Relaxed structures: VSn2Se6

Sheets with different numbers of (0001) layers were taken from layered VSn2Se6, stacked as in the bulk. Each sheet stands free in vacuum, and its atoms and in-plane lattice relaxed.

A sheet of VSn2Se6 (R-3), 1 layer, not the ground state, relaxed in rVV10 (doubtful):
9
Lattice="6.6377 0 0 -3.3188 5.7484 0 0 0 16.0077" pbc="T T F"
Se 4.324 0.175 6.459
Se 1.309 1.916 6.459
Se 4.324 3.657 6.459
Sn 0 0 8.004
V 3.319 1.916 8.004
Sn 0 3.832 8.004
Se 2.314 0.175 9.549
Se 5.329 1.916 9.549
Se 2.314 3.657 9.549

A sheet of VSn2Se6 (R-3), 2 layers, not the ground state, relaxed in rVV10 (doubtful):
18
Lattice="6.6722 0 0 -3.3361 5.7783 0 0 0 21.6576" pbc="T T F"
Se 4.301 0.261 6.351
Se 1.412 1.923 6.351
Se 4.296 3.594 6.351
Sn 0 0 7.68
Sn 0 3.852 7.683
V 3.336 1.926 8.239
Se 2.289 0.127 9.428
Se 5.418 1.919 9.428
Se 2.301 3.732 9.428
Se 4.591 0.007 12.229
Se 1.047 1.799 12.229
Se 4.371 3.972 12.229
V 0 0 13.419
Sn 3.336 1.926 13.978
Sn 0 3.852 13.975
Se 1.925 0.003 15.306
Se 5.707 1.665 15.306
Se 2.376 4.11 15.306
